Relaxed structures: InSe

In a sheet of InSe, every Se atom was replaced by S or Te. Each began in the structure of InSe, and the atoms and the in-plane lattice relaxed within its symmetry.

A sheet of InS, held on the lattice of InSe, relaxed in PBE (GPAW):
4
Lattice="4.0689 0 0 -2.0345 3.5238 0 0 0 18.3632" pbc="T T F"
S 0 2.349 6.68
In 0 0 7.768
In 0 0 10.596
S 0 2.349 11.684
